Relaxed structures: Rb2TcBr2I4

Films of Rb2TcBr2I4 were cut with (001) or (110) faces. Each has the bulk's composition, and bare surfaces. Indices refer to the conventional cell of the ordered crystal (C2/m). The in-plane lattice was held at the bulk's, and all atoms relaxed.

Rb2TcBr2I4 (C2/m), relaxed in PBEsol:
{"group": "C2/m", "cell": {"a": 12.848, "b": 7.749, "c": 7.917, "beta": 127.44}, "sites": [["Br", "4i", 0.2426, 0, 0.2734], ["I", "8j", 0.022, 0.2451, 0.7814], ["Rb", "4i", 0.2477, 0, 0.7187], ["Tc", "2a", 0, 0, 0]]}

Rb2TcBr2I4 (C2/m), relaxed in r2SCAN+D3(BJ):
{"group": "C2/m", "cell": {"a": 12.817, "b": 7.89, "c": 8.098, "beta": 128.33}, "sites": [["Br", "4i", 0.2463, 0, 0.2816], ["I", "8j", 0.0264, 0.2429, 0.7889], ["Rb", "4i", 0.247, 0, 0.7136], ["Tc", "2a", 0, 0, 0]]}

The (001) surface of Rb2TcBr2I4 (C2/m), 12.6 Å film, relaxed in r2SCAN:
18
Lattice="7.6566 0.041 0 -3.5403 6.789 0 0 0 22.8148" pbc="T T F"
I -1.426 3.27 6.613
I 0.559 6.564 6.613
Br 2.232 3.31 6.902
Rb -3.275 6.629 6.888
Tc 0.423 4.4 8.293
Rb 4.191 2.13 9.573
Br -1.38 5.487 9.601
I 0.341 2.212 9.907
I 2.32 5.495 9.907
I 3.166 0.509 12.907
I 5.145 3.793 12.907
Br 6.865 0.518 13.213
Rb 1.295 3.875 13.242
Tc 5.062 1.604 14.521
Br 3.253 2.695 15.913
Rb -2.436 6.124 15.927
I -0.744 2.694 16.202
I 1.387 6.23 16.202

The (001) surface of Rb2TcBr2I4 (C2/m), 12.6 Å film, relaxed in PBEsol:
18
Lattice="7.5021 0.0024 0 -3.5024 6.6344 0 0 0 22.8148" pbc="T T F"
I -1.444 3.189 6.727
I 0.505 6.424 6.727
Br 2.155 3.225 7.014
Rb -3.25 6.482 6.964
Tc 0.353 4.311 8.423
Rb 4.049 2.083 9.595
Br -1.439 5.391 9.704
I 0.274 2.145 9.996
I 2.231 5.392 9.996
I 3.114 0.434 12.819
I 5.071 3.68 12.819
Br 6.785 0.435 13.111
Rb 1.296 3.742 13.22
Tc 4.993 1.515 14.392
Br 3.191 2.601 15.8
Rb -2.409 5.975 15.851
I -0.712 2.634 16.088
I 1.338 6.036 16.088

The (001) surface of Rb2TcBr2I4 (C2/m), 12.6 Å film, relaxed in r2SCAN+D3(BJ):
18
Lattice="7.5209 0.0734 0 -3.4484 6.6842 0 0 0 22.8148" pbc="T T F"
I -1.404 3.219 6.644
I 0.57 6.495 6.644
Br 2.236 3.258 6.932
Rb -3.193 6.53 6.898
Tc 0.435 4.344 8.334
Rb 4.133 2.115 9.603
Br -1.358 5.425 9.643
I 0.353 2.162 9.941
I 2.326 5.436 9.941
I 3.088 0.513 12.874
I 5.061 3.787 12.874
Br 6.772 0.524 13.172
Rb 1.281 3.834 13.211
Tc 4.979 1.605 14.481
Br 3.178 2.691 15.883
Rb -2.362 6.03 15.917
I -0.702 2.657 16.171
I 1.396 6.138 16.171

The (110) surface of Rb2TcBr2I4 (C2/m), 12.3 Å film, relaxed in r2SCAN:
18
Lattice="7.6566 0.0444 0 -3.4142 6.9228 0 0 0 22.4661" pbc="T T F"
I 3.51 0.412 6.351
I 5.842 3.475 6.619
Br 2.164 3.82 6.736
Rb 3.936 6.895 6.763
Tc 3.788 2.483 8.14
Rb 0.134 4.99 9.432
Br 5.4 1.155 9.486
I 1.702 1.485 9.588
I 4.009 4.576 9.854
I -0.892 2.957 12.612
I 1.414 6.048 12.878
Rb 2.982 2.543 13.034
Br -2.283 6.377 12.98
Tc -0.671 5.05 14.326
Rb 6.837 0.682 15.703
Br 0.953 3.713 15.73
I 4.931 4.102 15.847
I 3.021 0.198 16.115

The (110) surface of Rb2TcBr2I4 (C2/m), 12.3 Å film, relaxed in PBEsol:
18
Lattice="7.5021 0.0013 0 -3.3834 6.7587 0 0 0 22.4661" pbc="T T F"
I 3.274 0.457 6.487
I 5.543 3.442 6.731
Rb 7.031 0.043 6.819
Br 1.908 3.814 6.868
Tc 3.518 2.499 8.292
Rb -0.046 4.945 9.49
Br 5.133 1.185 9.616
I 1.461 1.495 9.662
I 3.779 4.578 9.928
I -0.767 2.739 12.539
I 1.552 5.822 12.804
Br -2.121 6.132 12.851
Rb 3.058 2.372 12.976
Tc -0.505 4.817 14.174
Rb 6.867 0.517 15.647
Br 1.104 3.502 15.598
I 4.971 3.876 15.736
I 3.122 0.101 15.979

The (110) surface of Rb2TcBr2I4 (C2/m), 12.3 Å film, relaxed in r2SCAN+D3(BJ):
18
Lattice="7.5209 0.0833 0 -3.3181 6.8417 0 0 0 22.4661" pbc="T T F"
I 3.467 0.413 6.387
I 5.807 3.455 6.678
Br 2.136 3.814 6.767
Rb 3.923 6.829 6.78
Tc 3.738 2.477 8.189
Br 5.331 1.146 9.543
Rb 0.155 4.967 9.47
I 1.643 1.483 9.605
I 3.959 4.565 9.892
I -0.859 2.915 12.574
I 1.457 5.997 12.861
Br -2.231 6.333 12.923
Rb 2.945 2.512 12.996
Tc -0.638 5.003 14.277
Rb 6.698 0.734 15.686
Br 0.964 3.666 15.699
I 4.814 4.108 15.788
I 2.951 0.225 16.079
